Rh3Co7 (Amm2)

The starting structure is that of Co (P6_3/mmc), with 3/10 of the Co replaced by Rh in one ordered arrangement.

The geometry is from PBEsol (420 eV cutoff) under symmetry constraints. Single-point runs followed with the hybrid HSE06. Values from the machine-learned potential SevenNet-l3i5 follow a separate relaxation.

Computing times, on virtual CPUs of a shared AMD EPYC server
Method | k-points | One run
PBEsol | 8×8×8 | 2 min on 2 CPUs
r2SCAN | 8×8×8 | 86 s on 4 CPUs
HSE06 | 8×8×8 | 4.2 min on 16 CPUs
HISS | 8×8×8 | 3.4 min on 16 CPUs
SevenNet-l3i5 | n/a | under 1 s on 1 CPU
PBEsol+DMFT (w2dynamics) | 8×8×8 | not given
One run is the wall time to compute the 10-atom cell from scratch, at fixed geometry with those k-points, plus any analysis of its bands, orbitals and charges, which differs between methods. DMFT's k-points and times are for primitive cells, which can have fewer atoms, and one run covers its bands and all the iterations of its loop.

HSE06 tends to make a metal's bands too wide and its moments too large, so a GGA is often nearer to measurement. The density of states is a broadened average over interpolated bands, and can be 20% or more from the value at the Fermi level itself. Bulk Rh3Co7 was computed with parallel spins. At its relaxed geometry under PBEsol, the lower of two antiparallel starts ends about 20 meV per magnetic atom higher, and no other order was tried.

data_Rh3Co7
_symmetry_space_group_name_H-M 'Amm2'
_symmetry_Int_Tables_number 38
_cell_length_a 4.076
_cell_length_b 12.804
_cell_length_c 4.418
_cell_angle_alpha 90
_cell_angle_beta 90
_cell_angle_gamma 90
loop_
_atom_site_label
_atom_site_fract_x
_atom_site_fract_y
_atom_site_fract_z
Co1 0 0.304 0.2258
Co2 0 0.0997 0.2424
Co3 0.5 0.4028 0.0676
Co4 0 0 0.7242
Rh1 0.5 0.2001 0.0677
Rh2 0.5 0 0.0688

At 0 K, PBEsol finds no imaginary vibration at the zone centre. In PBEsol it is unstable against its elements.

Property | PBEsol | HSE06 | SevenNet-l3i5
Formation energy (eV/atom) | 0.050 | n/a | 0.035
Spin moment per atom (μB) | 1.32 | 1.60 | n/a
Volume per atom (Å³) | 11.53 | n/a | 11.93
Bulk modulus (GPa) | 238 | n/a | 186
Density of states at E_F (states/eV per atom) | 1.13 | 0.31 | n/a
Shear modulus (GPa) | 117 | n/a | 70

It has no band gap in PBEsol, and the states at the Fermi level are mainly Co d and Rh d. It has none in HSE06 or HISS either. Dynamical mean-field theory (PBEsol+DMFT in w2dynamics; U = 7.3 eV and J = 0.88 eV on Co d; U = 4.5 eV and J = 0.67 eV on Rh d) describes the paramagnet at 600 K. Such results depend on U and J. The paramagnet is a Fermi liquid. It has a mass enhancement of 2.0 and unscreened d moments of up to 0.8 μB.